Relaxed structures: InTe

A uniaxial stress strained InTe along [110]. Positive strain is tensile. The atoms and the rest of the lattice relaxed, so that the only stress is the imposed one.

InTe (Fm-3m), relaxed in r2SCAN (VASP):
{"group": "Fm-3m", "cell": {"a": 6.232}, "sites": [["In", "4a", 0, 0, 0], ["Te", "4b", 0, 0, 0.5]]}

InTe (Fm-3m), relaxed in r2SCAN+D3(BJ) (GPAW):
{"group": "Fm-3m", "cell": {"a": 6.169}, "sites": [["In", "4a", 0, 0, 0], ["Te", "4b", 0, 0, 0.5]]}

InTe (Fm-3m), relaxed in HSE06 (VASP):
{"group": "Fm-3m", "cell": {"a": 6.206}, "sites": [["In", "4a", 0, 0, 0], ["Te", "4b", 0, 0, 0.5]]}

InTe (Fm-3m), -2% uniaxial strain along [110], relaxed in r2SCAN (VASP):
{"group": "Immm", "cell": {"a": 4.318, "b": 4.437, "c": 6.273}, "sites": [["In", "2a", 0, 0, 0], ["Te", "2c", 0, 0, 0.5]]}

InTe (Fm-3m), -2% uniaxial strain along [110], relaxed in PBEsol (VASP):
{"group": "Immm", "cell": {"a": 4.269, "b": 4.41, "c": 6.167}, "sites": [["In", "2a", 0, 0, 0], ["Te", "2c", 0, 0, 0.5]]}

InTe (Fm-3m), -2% uniaxial strain along [110], relaxed in LDA (GPAW):
{"group": "Immm", "cell": {"a": 4.215, "b": 4.354, "c": 6.088}, "sites": [["In", "2a", 0, 0, 0], ["Te", "2c", 0, 0, 0.5]]}

InTe (Fm-3m), -2% uniaxial strain along [110], relaxed in r2SCAN+D3(BJ) (GPAW):
{"group": "Immm", "cell": {"a": 4.275, "b": 4.404, "c": 6.192}, "sites": [["In", "2a", 0, 0, 0], ["Te", "2c", 0, 0, 0.5]]}

InTe (Fm-3m), -1% uniaxial strain along [110], relaxed in r2SCAN (VASP):
{"group": "Immm", "cell": {"a": 4.362, "b": 4.42, "c": 6.256}, "sites": [["In", "2a", 0, 0, 0], ["Te", "2c", 0, 0, 0.5]]}

InTe (Fm-3m), -1% uniaxial strain along [110], relaxed in PBEsol (VASP):
{"group": "Immm", "cell": {"a": 4.313, "b": 4.382, "c": 6.167}, "sites": [["In", "2a", 0, 0, 0], ["Te", "2c", 0, 0, 0.5]]}

InTe (Fm-3m), -1% uniaxial strain along [110], relaxed in LDA (GPAW):
{"group": "Immm", "cell": {"a": 4.258, "b": 4.326, "c": 6.088}, "sites": [["In", "2a", 0, 0, 0], ["Te", "2c", 0, 0, 0.5]]}

InTe (Fm-3m), -1% uniaxial strain along [110], relaxed in r2SCAN+D3(BJ) (GPAW):
{"group": "Immm", "cell": {"a": 4.319, "b": 4.382, "c": 6.182}, "sites": [["In", "2a", 0, 0, 0], ["Te", "2c", 0, 0, 0.5]]}

InTe (Fm-3m), +1% uniaxial strain along [110], relaxed in r2SCAN (VASP):
{"group": "Immm", "cell": {"a": 4.392, "b": 4.45, "c": 6.21}, "sites": [["In", "2a", 0, 0, 0], ["Te", "2c", 0, 0, 0.5]]}

InTe (Fm-3m), +1% uniaxial strain along [110], relaxed in PBEsol (VASP):
{"group": "Immm", "cell": {"a": 4.333, "b": 4.4, "c": 6.15}, "sites": [["In", "2a", 0, 0, 0], ["Te", "2c", 0, 0, 0.5]]}

InTe (Fm-3m), +1% uniaxial strain along [110], relaxed in LDA (GPAW):
{"group": "Immm", "cell": {"a": 4.278, "b": 4.344, "c": 6.072}, "sites": [["In", "2a", 0, 0, 0], ["Te", "2c", 0, 0, 0.5]]}

InTe (Fm-3m), +1% uniaxial strain along [110], relaxed in r2SCAN+D3(BJ) (GPAW):
{"group": "Immm", "cell": {"a": 4.343, "b": 4.406, "c": 6.154}, "sites": [["In", "2a", 0, 0, 0], ["Te", "2c", 0, 0, 0.5]]}

InTe (Fm-3m), +2% uniaxial strain along [110], relaxed in r2SCAN (VASP):
{"group": "Immm", "cell": {"a": 4.377, "b": 4.494, "c": 6.188}, "sites": [["In", "2a", 0, 0, 0], ["Te", "2c", 0, 0, 0.5]]}

InTe (Fm-3m), +2% uniaxial strain along [110], relaxed in PBEsol (VASP):
{"group": "Immm", "cell": {"a": 4.312, "b": 4.444, "c": 6.137}, "sites": [["In", "2a", 0, 0, 0], ["Te", "2c", 0, 0, 0.5]]}

InTe (Fm-3m), +2% uniaxial strain along [110], relaxed in LDA (GPAW):
{"group": "Immm", "cell": {"a": 4.256, "b": 4.387, "c": 6.061}, "sites": [["In", "2a", 0, 0, 0], ["Te", "2c", 0, 0, 0.5]]}

InTe (Fm-3m), +2% uniaxial strain along [110], relaxed in r2SCAN+D3(BJ) (GPAW):
{"group": "Immm", "cell": {"a": 4.326, "b": 4.449, "c": 6.136}, "sites": [["In", "2a", 0, 0, 0], ["Te", "2c", 0, 0, 0.5]]}

InTe (Fm-3m), +2% uniaxial strain along [110], relaxed in HSE06 (VASP):
{"group": "Immm", "cell": {"a": 4.343, "b": 4.477, "c": 6.201}, "sites": [["In", "2a", 0, 0, 0], ["Te", "2c", 0, 0, 0.5]]}

InTe (Fm-3m), +2% uniaxial strain along [110], other dimensions held, relaxed in r2SCAN (VASP):
{"group": "Immm", "cell": {"a": 4.406, "b": 4.494, "c": 6.231}, "sites": [["In", "2a", 0, 0, 0], ["Te", "2c", 0, 0, 0.5]]}

InTe (Fm-3m), +2% uniaxial strain along [110], other dimensions held, relaxed in PBEsol (VASP):
{"group": "Immm", "cell": {"a": 4.357, "b": 4.444, "c": 6.161}, "sites": [["In", "2a", 0, 0, 0], ["Te", "2c", 0, 0, 0.5]]}

InTe (Fm-3m), +2% uniaxial strain along [110], other dimensions held, relaxed in LDA (GPAW):
{"group": "Immm", "cell": {"a": 4.301, "b": 4.387, "c": 6.083}, "sites": [["In", "2a", 0, 0, 0], ["Te", "2c", 0, 0, 0.5]]}

InTe (Fm-3m), +2% uniaxial strain along [110], other dimensions held, relaxed in r2SCAN+D3(BJ) (GPAW):
{"group": "Immm", "cell": {"a": 4.362, "b": 4.449, "c": 6.169}, "sites": [["In", "2a", 0, 0, 0], ["Te", "2c", 0, 0, 0.5]]}
